Monoclinic SbB2N3 from first principles

SbB2N3 was built from AlB2N3 (Cm; itself made from BN by substitution) by replacing Al by Sb.

How was it computed?
We optimised the atoms and lattice with plane-wave PBE in VASP, keeping the symmetry. For comparison we relaxed it with the machine-learned potential MACE-MPA-0.

Computing times, on virtual CPUs of a shared server
Method | k-points | One run
PBE (VASP) | 12×12×12 | 3.3 min on 12 CPUs
MACE-MPA-0 | n/a | 3.4 s on 1 CPU
One run is the wall time to compute the 12-atom cell from scratch, at fixed geometry with those k-points, plus any analysis of its bands, orbitals and charges, which differs between methods.

An atom moved by 1.0 Å as the cell relaxed, so its bonds may not be those that it was built with. The cell's proportions changed by 59% as it relaxed.

What does the calculation predict?
Method | Band gap (eV) | Formation energy (eV/atom) | Volume per atom (Å³) | Harmonic-mean electron mass (m_e)
PBE | 0.65 | −0.370 | 15.19 | 0.645
MACE-MPA-0 | n/a | −0.540 | 15.05 | n/a

In PBE the gap is nearly direct; the valence edge is mainly N p; the conduction edge is mainly N p and Sb p. Local-orbital LDA in the program CP2K disagrees on the volume per atom, giving 12.89 Å³.

What is known of its stability?
At 0 K, MACE-MPA-0 finds a vibration that is very soft or unstable.

Where are the atoms?
data_SbB2N3
_symmetry_space_group_name_H-M 'Cm'
_symmetry_Int_Tables_number 8
_cell_length_a 14.116
_cell_length_b 2.716
_cell_length_c 10.416
_cell_angle_alpha 90
_cell_angle_beta 114.06
_cell_angle_gamma 90
loop_
_atom_site_label
_atom_site_fract_x
_atom_site_fract_y
_atom_site_fract_z
B1 0.9709 0 0.0156
B2 0.3228 0 0.5291
B3 0.6292 0 0.0387
B4 0.6648 0 0.5074
N1 0.4202 0 0.0012
N2 0.4196 0 0.5139
N3 0.0805 0 0.0409
N4 0.1139 0 0.4926
N5 0.7283 0 0.0288
N6 0.7745 0 0.5336
Sb1 0.951 0 0.3929
Sb2 0.2575 0 0.9054